Pt3TeS3Se2 (P3m1)

The starting structure is that of PtSe2 (P-3m1), with 1/2 of the Se replaced by S and 1/6 of the Se replaced by Te in one ordered arrangement.

VASP relaxed the cell in r2SCAN+D3(BJ), with PBE PAW potentials (S, Se, Te, Pt), a 500 eV cutoff, Gaussian smearing of 0.1 eV. That geometry also served for the hybrid HSE06+D3(BJ) (VASP). A copy was also relaxed with rev-vdW-DF2 (VASP).

Computing times, on virtual CPUs of a shared AMD EPYC server
Method | k-points | One run
r2SCAN+D3(BJ) (VASP) | 10×10×2 | not given
r2SCAN+D3(BJ) (GPAW) | 10×10×2 | 10 min on 8 CPUs
rev-vdW-DF2 (VASP) | 10×10×2 | not given
r2SCAN+rVV10 (VASP) | 10×10×2 | not given
MVS (VASP) | 10×10×2 | not given
HSE06+D3(BJ) (VASP) | 10×10×2 | not given
RPA@r2SCAN (VASP) | n/a | not given
One run is the wall time to compute the 9-atom cell from scratch, at fixed geometry with those k-points, plus any analysis of its bands, orbitals and charges, which differs between methods. HSE06+D3(BJ) (VASP) takes its exact exchange from every second k-point along each axis. The RPA's time for a cell covers about twenty starts of its program, on the primitive cell and several k-meshes, which count as one run.

The formation energy's elemental references include the S8 molecule. HSE06+D3(BJ) tends to make a metal's bands too wide and its moments too large, so a GGA is often nearer to measurement. The density of states is a broadened average over interpolated bands, and can be 20% or more from the value at the Fermi level itself.

Property | Method and value
Formation energy (eV/atom) | r2SCAN+D3(BJ) gives −0.435, rev-vdW-DF2 gives −0.395
Volume per atom (Å³) | r2SCAN+D3(BJ) gives 20.05, rev-vdW-DF2 gives 19.74
Density of states at E_F (states/eV per atom) | r2SCAN+D3(BJ) gives 0.14, HSE06+D3(BJ) gives 0.05, rev-vdW-DF2 gives 0.29

It has no band gap in r2SCAN+D3(BJ), and the states at the Fermi level are mainly Pt d and S p. It has none in HSE06+D3(BJ) either.

The RPA's numerical error is about 5 meV per atom in a crystal with a clear gap and 15 in one without, or at times three times that, so it doesn't resolve smaller differences. In RPA@r2SCAN (VASP), at the r2SCAN+D3(BJ) geometry, this crystal's formation energy from the elements is −0.393 eV/atom.

The crystal is trigonal (P3m1). Its primitive cell in POSCAR format:
Pt3TeS3Se2
1.0
3.6987 0 0
-1.8494 3.2032 0
0 0 15.227
S Se Te Pt
3 2 1 3
Direct
0.6667 0.3333 0.2386
0.6667 0.3333 0.5967
0.6667 0.3333 0.9198
0.3333 0.6667 0.0815
0.3333 0.6667 0.7586
0.3333 0.6667 0.4162
0 0 0.9966
0 0 0.3186
0 0 0.6735